Relaxed structures: HfZr2TiO8

In HfZr2TiO8, every Hf atom was replaced by Si, Ge or Nb. Each began in the structure of HfZr2TiO8, and the atoms and the lattice relaxed within its symmetry.

HfZr2TiO8 (P-4m2), unstable to distortion according to a learned potential, relaxed in PBE (VASP):
{"group": "P-4m2", "cell": {"a": 3.564, "c": 10.516}, "sites": [["Hf", "1c", 0.5, 0.5, 0.5], ["O", "2g", 0, 0.5, 0.0844], ["O", "2g", 0, 0.5, 0.344], ["O", "2g", 0, 0.5, 0.5952], ["O", "2g", 0, 0.5, 0.8481], ["Ti", "1b", 0.5, 0.5, 0], ["Zr", "2e", 0, 0, 0.2469]]}

GeZr2TiO8 (P-4m2), unstable to distortion according to a learned potential, relaxed in PBE (VASP):
{"group": "P-4m2", "cell": {"a": 3.495, "c": 10.771}, "sites": [["Ge", "1c", 0.5, 0.5, 0.5], ["O", "2g", 0, 0.5, 0.0802], ["O", "2g", 0, 0.5, 0.3383], ["O", "2g", 0, 0.5, 0.5802], ["O", "2g", 0, 0.5, 0.8448], ["Ti", "1b", 0.5, 0.5, 0], ["Zr", "2e", 0, 0, 0.247]]}

GeZr2TiO8 (P-4m2), held on the lattice of HfZr2TiO8, relaxed in PBE (VASP):
{"group": "P-4m2", "cell": {"a": 3.564, "c": 10.516}, "sites": [["Ge", "1c", 0.5, 0.5, 0.5], ["O", "2g", 0, 0.5, 0.0813], ["O", "2g", 0, 0.5, 0.3386], ["O", "2g", 0, 0.5, 0.5825], ["O", "2g", 0, 0.5, 0.8444], ["Ti", "1b", 0.5, 0.5, 0], ["Zr", "2e", 0, 0, 0.2473]]}
